Relaxed structures: B

In pure B, one B atom in 48 (6-fold site) was replaced by Be, Mn or Te. All runs used one cell of 48 atoms, in which the atoms and the lattice relaxed.

B (R-3m), relaxed in PBE0:
{"group": "R-3m", "cell": {"a": 4.877, "c": 12.492}, "sites": [["B", "18h", 0.0599, 0.5299, 0.8091], ["B", "18h", 0.0959, 0.548, 0.0582]]}

Be substituting for B (6-fold site) in B (R-3m), 1 in 48, spin-polarized, relaxed in r2SCAN:
48
Lattice="4.8837 -2.8196 4.1944 -4.9075 -2.8404 4.2081 -0.0061 -5.6703 -4.2081" pbc="T T T"
B 0.977 -6.238 -2.502
B -1.027 -6.253 -2.41
B -0.012 -4.495 -2.41
B 1.59 -6.592 -0.958
B -1.579 -6.591 -0.727
B 0.005 -3.848 -0.727
B -2.458 -8.917 0.701
B 2.407 -8.893 0.736
B -4.053 -6.174 0.732
B -0.866 -6.187 0.74
Be 0.963 -6.23 0.74
B 3.992 -6.149 0.736
B 0.012 -4.667 0.74
B -1.594 -1.913 0.732
B 1.58 -1.923 0.701
B -1.023 -9.078 1.797
B 0.976 -9.071 1.807
B -0.018 -7.346 1.848
B -3.47 -4.841 1.794
B -1.441 -4.842 1.775
B 1.439 -4.822 1.848
B 3.43 -4.82 1.807
B -2.457 -3.085 1.794
B 2.437 -3.085 1.797
B -2.47 -8.224 2.347
B 0.974 -2.259 2.347
B 2.428 -8.241 2.418
B -3.473 -6.508 2.399
B -1.454 -6.497 2.401
B 3.437 -6.492 2.418
B -0.014 -4.004 2.401
B -1.014 -2.249 2.399
B 1.429 -6.499 2.495
B -1.627 -9.393 3.467
B 1.554 -9.407 3.47
B -0.028 -6.667 3.498
B -4.034 -5.179 3.46
B -0.889 -5.16 3.474
B 0.846 -5.152 3.498
B 4.01 -5.153 3.47
B -2.446 -2.428 3.46
B 2.408 -2.405 3.467
B -1.595 -4.753 4.942
B -0.043 -7.482 4.95
B 1.544 -4.732 4.95
B -0.027 -6.831 6.614
B -1.029 -5.08 6.62
B 0.989 -5.072 6.614

Be substituting for B (6-fold site) in B (R-3m), 1 in 48, spin-polarized, relaxed in PBEsol:
48
Lattice="4.8591 -2.8054 4.1878 -4.8831 -2.8204 4.2057 -0.001 -5.6391 -4.2057" pbc="T T T"
B 0.975 -6.202 -2.498
B -1.006 -6.21 -2.41
B -0.009 -4.483 -2.41
B 1.58 -6.552 -0.943
B -1.564 -6.549 -0.73
B 0.006 -3.831 -0.73
B -2.439 -8.862 0.703
B 2.404 -8.84 0.734
B -0.865 -6.152 0.745
Be 0.966 -6.197 0.723
B -4.027 -6.139 0.735
B 3.973 -6.121 0.734
B 0.011 -4.634 0.745
B -1.581 -1.903 0.735
B 1.572 -1.916 0.703
B -1.001 -9.021 1.791
B 0.967 -9.012 1.798
B -0.018 -7.311 1.842
B -3.442 -4.804 1.79
B -1.445 -4.806 1.771
B 1.438 -4.788 1.842
B 3.404 -4.791 1.798
B -2.444 -3.077 1.79
B 2.428 -3.082 1.791
B -2.453 -8.174 2.349
B 0.968 -2.249 2.349
B 2.419 -8.183 2.413
B -3.444 -6.474 2.4
B -1.46 -6.464 2.401
B 3.412 -6.463 2.413
B -0.016 -3.963 2.401
B -0.999 -2.24 2.4
B 1.429 -6.464 2.49
B 1.548 -9.351 3.46
B -1.609 -9.34 3.456
B -0.029 -6.631 3.49
B -4.01 -5.145 3.453
B -0.888 -5.127 3.465
B 0.844 -5.119 3.49
B 3.988 -5.124 3.46
B -2.434 -2.415 3.453
B 2.4 -2.396 3.456
B -0.042 -7.435 4.946
B -1.583 -4.726 4.942
B 1.534 -4.706 4.946
B -0.025 -6.778 6.606
B -1.01 -5.056 6.614
B 0.974 -5.049 6.606

Be substituting for B (6-fold site) in B (R-3m), 1 in 48, spin-polarized, relaxed in r2SCAN+rVV10:
48
Lattice="4.8798 -2.8173 4.1917 -4.9034 -2.8384 4.205 -0.0065 -5.6657 -4.205" pbc="T T T"
B 0.974 -6.232 -2.502
B -1.025 -6.247 -2.409
B -0.012 -4.492 -2.409
B 1.587 -6.586 -0.957
B -1.577 -6.585 -0.727
B 0.005 -3.846 -0.727
B -2.456 -8.91 0.701
B 2.405 -8.885 0.736
B -4.05 -6.17 0.731
B -0.865 -6.184 0.739
Be 0.964 -6.226 0.74
B 3.987 -6.144 0.736
B 0.013 -4.664 0.739
B -1.592 -1.912 0.731
B 1.578 -1.922 0.701
B -1.022 -9.07 1.796
B 0.973 -9.063 1.805
B -0.018 -7.342 1.846
B -3.466 -4.836 1.791
B -1.441 -4.837 1.772
B 1.439 -4.817 1.846
B 3.426 -4.815 1.805
B -2.455 -3.084 1.791
B 2.435 -3.084 1.796
B -2.469 -8.216 2.346
B 0.971 -2.258 2.346
B 2.426 -8.233 2.417
B -3.469 -6.504 2.397
B -1.454 -6.492 2.4
B 3.433 -6.488 2.417
B -0.014 -3.999 2.4
B -1.012 -2.248 2.397
B 1.429 -6.494 2.495
B -1.626 -9.385 3.465
B 1.552 -9.399 3.468
B -0.029 -6.663 3.496
B -4.03 -5.175 3.457
B -0.89 -5.156 3.471
B 0.846 -5.148 3.496
B 4.006 -5.148 3.468
B -2.444 -2.427 3.457
B 2.405 -2.404 3.465
B -0.044 -7.475 4.947
B -1.593 -4.75 4.939
B 1.542 -4.729 4.947
B -0.027 -6.824 6.61
B -1.027 -5.076 6.616
B 0.986 -5.069 6.61

Be substituting for B (6-fold site) in B (R-3m), 1 in 48, spin-polarized, relaxed in PBE0:
48
Lattice="4.8618 -2.807 4.189 -4.8849 -2.8287 4.2012 -0.0073 -5.6448 -4.2012" pbc="T T T"
B 0.968 -6.208 -2.501
B -1.022 -6.223 -2.406
B -0.013 -4.477 -2.406
B 1.576 -6.559 -0.959
B -1.57 -6.562 -0.728
B 0.005 -3.833 -0.728
B -2.447 -8.877 0.702
B 2.394 -8.85 0.739
B -0.859 -6.164 0.74
Be 0.967 -6.207 0.746
B -4.035 -6.148 0.732
B 3.969 -6.121 0.739
B 0.016 -4.648 0.74
B -1.585 -1.905 0.732
B 1.572 -1.916 0.702
B -1.018 -9.037 1.796
B 0.968 -9.031 1.807
B -0.018 -7.317 1.848
B -3.452 -4.818 1.79
B -1.436 -4.82 1.771
B 1.436 -4.8 1.848
B 3.413 -4.796 1.807
B -2.446 -3.075 1.79
B 2.425 -3.073 1.796
B -2.461 -8.185 2.341
B 0.966 -2.25 2.341
B 2.416 -8.202 2.416
B -3.455 -6.481 2.393
B -1.45 -6.469 2.397
B 3.419 -6.464 2.416
B -0.014 -3.983 2.397
B -1.007 -2.241 2.393
B 1.425 -6.471 2.494
B 1.545 -9.366 3.464
B -1.62 -9.349 3.46
B -0.029 -6.64 3.492
B -4.013 -5.155 3.452
B -0.888 -5.136 3.466
B 0.843 -5.128 3.492
B 3.991 -5.129 3.464
B -2.434 -2.42 3.452
B 2.394 -2.395 3.46
B -0.044 -7.446 4.946
B -1.585 -4.734 4.937
B 1.535 -4.712 4.946
B -0.026 -6.797 6.604
B -1.024 -5.058 6.611
B 0.982 -5.052 6.604

Be substituting for B (6-fold site) in B (R-3m), 1 in 48, spin-polarized, relaxed in HSE06:
48
Lattice="4.8623 -2.8073 4.1898 -4.8854 -2.829 4.202 -0.0073 -5.6454 -4.202" pbc="T T T"
B 0.968 -6.209 -2.501
B -1.021 -6.224 -2.406
B -0.013 -4.478 -2.406
B 1.576 -6.559 -0.959
B -1.57 -6.562 -0.728
B 0.005 -3.833 -0.728
B -2.448 -8.878 0.702
B 2.394 -8.851 0.739
B -0.859 -6.165 0.74
Be 0.968 -6.209 0.745
B -4.035 -6.149 0.732
B 3.97 -6.122 0.739
B 0.016 -4.648 0.74
B -1.585 -1.906 0.732
B 1.572 -1.916 0.702
B -1.018 -9.038 1.796
B 0.968 -9.032 1.807
B -0.018 -7.318 1.848
B -3.452 -4.818 1.791
B -1.436 -4.82 1.771
B 1.436 -4.8 1.848
B 3.413 -4.797 1.807
B -2.446 -3.076 1.791
B 2.425 -3.074 1.796
B -2.461 -8.185 2.342
B 0.965 -2.25 2.342
B 2.416 -8.203 2.417
B -3.455 -6.481 2.394
B -1.45 -6.47 2.397
B 3.419 -6.465 2.417
B -0.014 -3.983 2.397
B -1.007 -2.242 2.394
B 1.425 -6.472 2.495
B -1.621 -9.35 3.461
B 1.545 -9.366 3.464
B -0.029 -6.64 3.493
B -4.014 -5.156 3.452
B -0.889 -5.137 3.466
B 0.843 -5.129 3.493
B 3.991 -5.129 3.464
B -2.434 -2.421 3.452
B 2.394 -2.396 3.461
B -0.044 -7.447 4.947
B -1.585 -4.735 4.938
B 1.535 -4.713 4.947
B -0.026 -6.798 6.606
B -1.024 -5.059 6.612
B 0.981 -5.053 6.606

Mn substituting for B (6-fold site) in B (R-3m), 1 in 48, relaxed in r2SCAN:
48
Lattice="4.7952 -2.7685 4.2132 -4.8857 -2.8754 4.2465 -0.0473 -5.6688 -4.2465" pbc="T T T"
B 0.873 -6.2 -2.579
B -1.063 -6.277 -2.448
B -0.028 -4.485 -2.448
B 1.384 -6.495 -1.004
B -1.573 -6.628 -0.742
B 0.021 -3.868 -0.742
B -2.528 -8.916 0.676
B 2.257 -8.811 0.739
B -0.733 -6.286 0.7
B -4.094 -6.191 0.717
B 3.827 -6.093 0.739
B 0.144 -4.766 0.7
B -1.618 -1.903 0.717
B 1.524 -1.897 0.676
Mn 1.561 -6.597 0.887
B -1.422 -4.875 1.722
B -1.124 -9.075 1.821
B 0.824 -9.015 1.833
B -3.498 -4.86 1.781
B 3.287 -4.75 1.833
B -2.473 -3.085 1.781
B 2.364 -3.033 1.821
B -0.063 -7.376 1.918
B 1.423 -4.802 1.918
B -2.57 -8.213 2.296
B 0.894 -2.212 2.296
B 2.323 -8.198 2.424
B -3.479 -6.518 2.375
B -1.5 -6.488 2.368
B 3.328 -6.457 2.424
B -0.064 -4.001 2.368
B -1.027 -2.272 2.375
B 1.295 -6.444 2.73
B -1.777 -9.356 3.46
B 1.448 -9.36 3.479
B -4.036 -5.209 3.465
B -0.975 -5.133 3.479
B 3.897 -5.118 3.479
B -2.44 -2.445 3.465
B 2.281 -2.327 3.46
B -0.173 -6.638 3.567
B 0.729 -5.075 3.567
B -0.194 -7.449 5.005
B -1.645 -4.746 4.977
B 1.421 -4.651 5.005
B -0.121 -6.807 6.67
B -1.093 -5.065 6.698
B 0.901 -5.036 6.67

Mn substituting for B (6-fold site) in B (R-3m), 1 in 48, relaxed in PBEsol:
48
Lattice="4.7741 -2.7564 4.2111 -4.8581 -2.8609 4.2387 -0.0486 -5.6377 -4.2387" pbc="T T T"
B 0.865 -6.165 -2.578
B -1.052 -6.233 -2.443
B -0.034 -4.471 -2.443
B 1.362 -6.452 -1
B -1.561 -6.592 -0.742
B 0.022 -3.851 -0.742
B -2.508 -8.868 0.678
B 2.246 -8.757 0.747
B -0.724 -6.259 0.703
B -4.075 -6.163 0.718
B 3.8 -6.065 0.747
B 0.152 -4.742 0.703
B -1.607 -1.889 0.718
B 1.519 -1.893 0.678
Mn 1.568 -6.571 0.887
B -1.419 -4.846 1.712
B -1.109 -9.024 1.822
B 0.815 -8.97 1.836
B -3.469 -4.83 1.772
B 3.269 -4.72 1.836
B -2.459 -3.079 1.772
B 2.354 -3.026 1.822
B -0.054 -7.344 1.923
B 1.426 -4.78 1.923
B -2.555 -8.159 2.291
B 0.882 -2.206 2.291
B 2.31 -8.145 2.433
B -3.455 -6.487 2.368
B -1.498 -6.46 2.362
B 3.301 -6.427 2.433
B -0.062 -3.972 2.362
B -1.016 -2.263 2.368
B 1.314 -6.424 2.742
B -1.77 -9.301 3.458
B 1.441 -9.316 3.477
B -4.005 -5.181 3.452
B -0.976 -5.102 3.465
B 3.882 -5.089 3.477
B -2.422 -2.44 3.452
B 2.263 -2.316 3.458
B -0.172 -6.605 3.561
B 0.727 -5.047 3.561
B -0.19 -7.409 5.004
B -1.625 -4.728 4.976
B 1.415 -4.63 5.004
B -0.112 -6.762 6.665
B -1.078 -5.043 6.695
B 0.893 -5.021 6.665

Mn substituting for B (6-fold site) in B (R-3m), 1 in 48, relaxed in r2SCAN+rVV10:
48
Lattice="4.7918 -2.7666 4.2103 -4.8809 -2.8722 4.2429 -0.0469 -5.6631 -4.2429" pbc="T T T"
B 0.872 -6.193 -2.577
B -1.06 -6.271 -2.447
B -0.027 -4.482 -2.447
B 1.381 -6.487 -1.003
B -1.57 -6.622 -0.741
B 0.022 -3.865 -0.741
B -2.524 -8.906 0.676
B 2.257 -8.802 0.738
B -0.73 -6.282 0.698
B -4.089 -6.184 0.716
B 3.824 -6.089 0.738
B 0.148 -4.762 0.698
B -1.617 -1.902 0.716
B 1.523 -1.896 0.676
Mn 1.561 -6.592 0.887
B -1.419 -4.871 1.718
B -1.121 -9.065 1.819
B 0.825 -9.005 1.831
B -3.493 -4.852 1.778
B 3.283 -4.747 1.831
B -2.473 -3.084 1.778
B 2.362 -3.032 1.819
B -0.062 -7.37 1.918
B 1.424 -4.797 1.918
B -2.567 -8.202 2.295
B 0.892 -2.211 2.295
B 2.324 -8.188 2.425
B -3.473 -6.51 2.373
B -1.5 -6.483 2.366
B 3.325 -6.454 2.425
B -0.064 -3.995 2.366
B -1.026 -2.272 2.373
B 1.297 -6.439 2.731
B 1.449 -9.35 3.478
B -1.774 -9.346 3.458
B -4.031 -5.203 3.461
B -0.976 -5.127 3.474
B 3.894 -5.115 3.478
B -2.438 -2.443 3.461
B 2.279 -2.326 3.458
B -0.173 -6.632 3.565
B 0.729 -5.069 3.565
B -0.194 -7.441 5.002
B -1.642 -4.742 4.973
B 1.419 -4.647 5.002
B -0.121 -6.798 6.666
B -1.09 -5.061 6.694
B 0.899 -5.031 6.666

Mn substituting for B (6-fold site) in B (R-3m), 1 in 48, relaxed in PBE0:
48
Lattice="4.7843 -2.7622 4.2096 -4.8625 -2.8569 4.237 -0.0429 -5.6395 -4.237" pbc="T T T"
B 0.878 -6.171 -2.573
B -1.054 -6.238 -2.442
B -0.03 -4.464 -2.442
B 1.377 -6.459 -0.998
B -1.559 -6.593 -0.741
B 0.025 -3.849 -0.741
B -2.507 -8.868 0.68
B 2.258 -8.77 0.746
B -0.714 -6.263 0.698
B -4.072 -6.157 0.718
B 3.819 -6.067 0.746
B 0.161 -4.747 0.698
B -1.609 -1.892 0.718
B 1.522 -1.891 0.68
Mn 1.556 -6.563 0.876
B -1.403 -4.854 1.712
B -1.107 -9.024 1.819
B 0.838 -8.981 1.84
B -3.473 -4.828 1.776
B 3.291 -4.731 1.84
B -2.461 -3.075 1.776
B 2.356 -3.026 1.819
B -0.058 -7.343 1.92
B 1.425 -4.775 1.92
B -2.55 -8.168 2.295
B 0.893 -2.204 2.295
B 2.327 -8.161 2.43
B -3.458 -6.48 2.37
B -1.487 -6.459 2.367
B 3.326 -6.432 2.43
B -0.055 -3.979 2.367
B -1.022 -2.262 2.37
B 1.295 -6.412 2.716
B -1.758 -9.306 3.452
B 1.455 -9.321 3.478
B -4.009 -5.177 3.456
B -0.967 -5.106 3.468
B 3.894 -5.097 3.478
B -2.427 -2.436 3.456
B 2.275 -2.32 3.452
B -0.163 -6.606 3.562
B 0.734 -5.052 3.562
B -0.178 -7.411 5.002
B -1.627 -4.725 4.971
B 1.424 -4.636 5.002
B -0.105 -6.771 6.662
B -1.085 -5.038 6.686
B 0.906 -5.019 6.662

Mn substituting for B (6-fold site) in B (R-3m), 1 in 48, relaxed in HSE06:
48
Lattice="4.7849 -2.7626 4.2105 -4.863 -2.8574 4.2377 -0.043 -5.6402 -4.2377" pbc="T T T"
B 0.877 -6.172 -2.573
B -1.054 -6.239 -2.443
B -0.03 -4.465 -2.443
B 1.377 -6.46 -0.998
B -1.559 -6.594 -0.741
B 0.025 -3.85 -0.741
B -2.507 -8.869 0.68
B 2.258 -8.771 0.746
B -0.714 -6.263 0.698
B -4.072 -6.158 0.718
B 3.819 -6.068 0.746
B 0.161 -4.747 0.698
B -1.61 -1.892 0.718
B 1.522 -1.892 0.68
Mn 1.557 -6.564 0.877
B -1.404 -4.855 1.713
B -1.106 -9.025 1.82
B 0.837 -8.981 1.84
B -3.473 -4.828 1.776
B 3.291 -4.732 1.84
B -2.461 -3.076 1.776
B 2.356 -3.027 1.82
B -0.058 -7.344 1.92
B 1.425 -4.776 1.92
B -2.55 -8.169 2.295
B 0.893 -2.205 2.295
B 2.328 -8.161 2.43
B -3.458 -6.481 2.37
B -1.488 -6.46 2.368
B 3.326 -6.433 2.43
B -0.056 -3.979 2.368
B -1.022 -2.263 2.37
B 1.295 -6.413 2.717
B -1.758 -9.308 3.453
B 1.456 -9.321 3.479
B -4.01 -5.178 3.456
B -0.967 -5.106 3.469
B 3.894 -5.098 3.479
B -2.427 -2.436 3.456
B 2.275 -2.321 3.453
B -0.163 -6.607 3.563
B 0.734 -5.053 3.563
B -0.179 -7.412 5.003
B -1.627 -4.725 4.971
B 1.424 -4.637 5.003
B -0.106 -6.772 6.663
B -1.085 -5.039 6.687
B 0.906 -5.02 6.663

Te substituting for B (6-fold site) in B (R-3m), 1 in 48, relaxed in r2SCAN:
48
Lattice="4.9401 -2.8521 4.2155 -5.0186 -2.9432 4.2453 -0.0396 -5.8178 -4.2453" pbc="T T T"
B 0.986 -6.41 -2.587
B -1.168 -6.331 -2.385
B -0.16 -4.584 -2.385
B 1.628 -6.781 -1.073
B -1.744 -6.778 -0.734
B -0.06 -3.862 -0.734
B 2.314 -9.114 0.736
B -4.231 -6.46 0.732
B 3.991 -6.208 0.736
B -1.579 -1.867 0.732
Te 1.031 -6.436 0.848
B -1.172 -6.259 0.763
B -0.224 -4.617 0.763
B 0.872 -9.503 1.799
B -1.095 -9.38 1.766
B -3.541 -5.144 1.78
B -1.637 -4.895 1.83
B 3.608 -4.764 1.799
B -2.374 -3.122 1.78
B 2.517 -3.123 1.766
B -0.522 -7.7 1.96
B 1.349 -4.459 1.96
B -2.51 -8.459 2.294
B 1.012 -2.358 2.294
B -3.652 -6.764 2.421
B -1.027 -2.216 2.421
B 2.179 -8.574 2.489
B -1.681 -6.581 2.452
B 3.456 -6.361 2.489
B -0.199 -4.015 2.452
B 1.924 -6.952 2.839
B 0.029 -6.895 3.435
B 0.928 -5.339 3.435
B 1.422 -9.8 3.479
B -1.691 -9.679 3.465
B -4.092 -5.349 3.465
B -0.889 -5.328 3.507
B 4.14 -5.092 3.479
B -2.471 -2.543 3.465
B 2.479 -2.457 3.465
B -0.022 -7.688 4.929
B -3.389 -4.891 4.9
B -1.639 -4.894 4.941
B 1.589 -4.898 4.929
B -2.517 -3.381 4.9
B 0.068 -6.974 6.605
B 1.016 -5.333 6.605
B -1.068 -5.224 6.652

Te substituting for B (6-fold site) in B (R-3m), 1 in 48, relaxed in PBEsol:
48
Lattice="4.8951 -2.8262 4.2057 -4.9901 -2.9409 4.239 -0.0518 -5.7921 -4.239" pbc="T T T"
B 0.938 -6.364 -2.591
B -1.164 -6.303 -2.38
B -0.166 -4.574 -2.38
B 1.591 -6.741 -1.085
B -1.738 -6.757 -0.734
B -0.06 -3.85 -0.734
B 2.269 -9.054 0.738
B -4.214 -6.441 0.734
B 3.934 -6.171 0.738
B -1.571 -1.863 0.734
B 1.606 -1.932 0.655
B -1.173 -6.239 0.767
B -0.225 -4.598 0.767
Te 1.037 -6.421 0.852
B 0.821 -9.431 1.793
B -1.116 -9.346 1.758
B -3.521 -5.119 1.772
B -1.633 -4.879 1.831
B 3.536 -4.728 1.793
B -2.37 -3.124 1.772
B 2.494 -3.093 1.758
B -0.519 -7.682 1.94
B 1.352 -4.443 1.94
B -2.522 -8.415 2.29
B 0.985 -2.342 2.29
B -3.628 -6.747 2.416
B -1.013 -2.218 2.416
B 2.146 -8.523 2.487
B -1.675 -6.566 2.452
B 3.412 -6.33 2.487
B -0.193 -4 2.452
B 1.876 -6.905 2.869
B 0.009 -6.865 3.424
B 0.907 -5.308 3.424
B 1.382 -9.748 3.468
B -1.702 -9.637 3.451
B -4.069 -5.332 3.451
B -0.897 -5.304 3.497
B 4.091 -5.056 3.468
B -2.459 -2.544 3.451
B 2.453 -2.44 3.451
B -0.052 -7.65 4.922
B -1.639 -4.876 4.935
B 1.557 -4.863 4.922
B -2.514 -3.365 4.894
B 0.037 -6.935 6.588
B 0.983 -5.297 6.588
B -1.059 -5.21 6.64

Te substituting for B (6-fold site) in B (R-3m), 1 in 48, relaxed in r2SCAN+rVV10:
48
Lattice="4.9322 -2.8476 4.2104 -5.0137 -2.9416 4.2417 -0.0407 -5.8128 -4.2417" pbc="T T T"
B 0.98 -6.402 -2.588
B -1.166 -6.325 -2.384
B -0.16 -4.582 -2.384
B 1.622 -6.773 -1.074
B -1.742 -6.773 -0.734
B -0.06 -3.859 -0.734
B 2.307 -9.103 0.734
B -4.227 -6.455 0.731
B 3.983 -6.201 0.734
B -1.577 -1.866 0.731
Te 1.03 -6.431 0.848
B -1.174 -6.253 0.761
B -0.226 -4.612 0.761
B 0.863 -9.491 1.795
B -1.096 -9.373 1.763
B -3.537 -5.138 1.778
B -1.636 -4.892 1.828
B 3.597 -4.757 1.795
B -2.373 -3.122 1.778
B 2.515 -3.119 1.763
B -0.522 -7.696 1.956
B 1.35 -4.454 1.956
B -2.509 -8.449 2.292
B 1.008 -2.357 2.292
B -3.647 -6.759 2.42
B -1.024 -2.216 2.42
B 2.172 -8.565 2.486
B -1.682 -6.578 2.45
B 3.449 -6.353 2.486
B -0.198 -4.009 2.45
B 1.918 -6.944 2.841
B 0.027 -6.889 3.431
B 0.925 -5.333 3.431
B 1.415 -9.791 3.475
B -1.692 -9.67 3.461
B -4.087 -5.345 3.461
B -0.89 -5.322 3.503
B 4.132 -5.085 3.475
B -2.469 -2.542 3.461
B 2.474 -2.454 3.461
B -0.025 -7.679 4.924
B -3.387 -4.887 4.895
B -1.638 -4.89 4.937
B 1.583 -4.893 4.924
B -2.515 -3.378 4.895
B 0.064 -6.965 6.599
B 1.01 -5.327 6.599
B -1.067 -5.22 6.648
